Relaxed structures: ScGe2SbTe5

In ScGe2SbTe5, one Sc atom in 4 was replaced by Ti, Hf or Bi. All runs used one cell of 36 atoms, in which the atoms and the lattice relaxed.

Ti substituting for Sc in ScGe2SbTe5 (P3m1), 1 in 4, spin-polarized, relaxed in rev-vdW-DF2 (VASP):
{"group": "P3m1", "cell": {"a": 8.392, "c": 17.05}, "sites": [["Ge", "1b", "1/3", "2/3", 0.1025], ["Ge", "1c", "2/3", "1/3", 0.8963], ["Ge", "3d", 0.1665, 0.333, 0.8961], ["Ge", "3d", 0.3327, 0.1663, 0.1017], ["Sb", "1a", 0, 0, 0.6745], ["Sb", "3d", 0.0003, 0.5001, 0.6741], ["Sc", "3d", 0.0011, 0.5005, 0.3179], ["Te", "1a", 0, 0, 0.0073], ["Te", "1b", "1/3", "2/3", 0.4103], ["Te", "1b", "1/3", "2/3", 0.8029], ["Te", "1c", "2/3", "1/3", 0.2149], ["Te", "1c", "2/3", "1/3", 0.5736], ["Te", "3d", 0.0013, 0.5006, 0.0084], ["Te", "3d", 0.1623, 0.3247, 0.2164], ["Te", "3d", 0.1664, 0.3327, 0.5738], ["Te", "3d", 0.3237, 0.1618, 0.4081], ["Te", "3d", 0.3338, 0.1669, 0.8034], ["Ti", "1a", 0, 0, 0.3181]]}

Hf substituting for Sc in ScGe2SbTe5 (P3m1), 1 in 4, relaxed in rev-vdW-DF2 (VASP):
{"group": "P3m1", "cell": {"a": 8.396, "c": 17.188}, "sites": [["Ge", "1b", "1/3", "2/3", 0.0965], ["Ge", "1c", "2/3", "1/3", 0.8935], ["Ge", "3d", 0.166, 0.3321, 0.8956], ["Ge", "3d", 0.3343, 0.1672, 0.0998], ["Hf", "1a", 0, 0, 0.3201], ["Sb", "1a", 0, 0, 0.6729], ["Sb", "3d", 0.0011, 0.5006, 0.6743], ["Sc", "3d", 0.0022, 0.5011, 0.3176], ["Te", "1a", 0, 0, 0.0076], ["Te", "1b", "1/3", "2/3", 0.4103], ["Te", "1b", "1/3", "2/3", 0.8043], ["Te", "1c", "2/3", "1/3", 0.2159], ["Te", "1c", "2/3", "1/3", 0.5765], ["Te", "3d", 0.1638, 0.3275, 0.2163], ["Te", "3d", 0.1671, 0.3343, 0.5748], ["Te", "3d", 0.3305, 0.1652, 0.4107], ["Te", "3d", 0.3328, 0.1664, 0.8039], ["Te", "3d", 0.5001, 0.0003, 0.0078]]}

Bi substituting for Sc in ScGe2SbTe5 (P3m1), 1 in 4, relaxed in rev-vdW-DF2 (VASP) (doubtful):
{"group": "P3m1", "cell": {"a": 8.482, "c": 17.126}, "sites": [["Bi", "1a", 0, 0, 0.3287], ["Ge", "1b", "1/3", "2/3", 0.1077], ["Ge", "1c", "2/3", "1/3", 0.9019], ["Ge", "3d", 0.1661, 0.3322, 0.8959], ["Ge", "3d", 0.3353, 0.1676, 0.0978], ["Sb", "1a", 0, 0, 0.6802], ["Sb", "3d", 0.001, 0.5005, 0.6791], ["Sc", "3d", 0.004, 0.502, 0.313], ["Te", "1a", 0, 0, 0.0051], ["Te", "1b", "1/3", "2/3", 0.4048], ["Te", "1b", "1/3", "2/3", 0.8036], ["Te", "1c", "2/3", "1/3", 0.2102], ["Te", "1c", "2/3", "1/3", 0.5805], ["Te", "3d", 0.0004, 0.5002, 0.0043], ["Te", "3d", 0.1664, 0.3328, 0.5796], ["Te", "3d", 0.1719, 0.3439, 0.2075], ["Te", "3d", 0.3342, 0.1671, 0.8034], ["Te", "3d", 0.3581, 0.179, 0.4117]]}
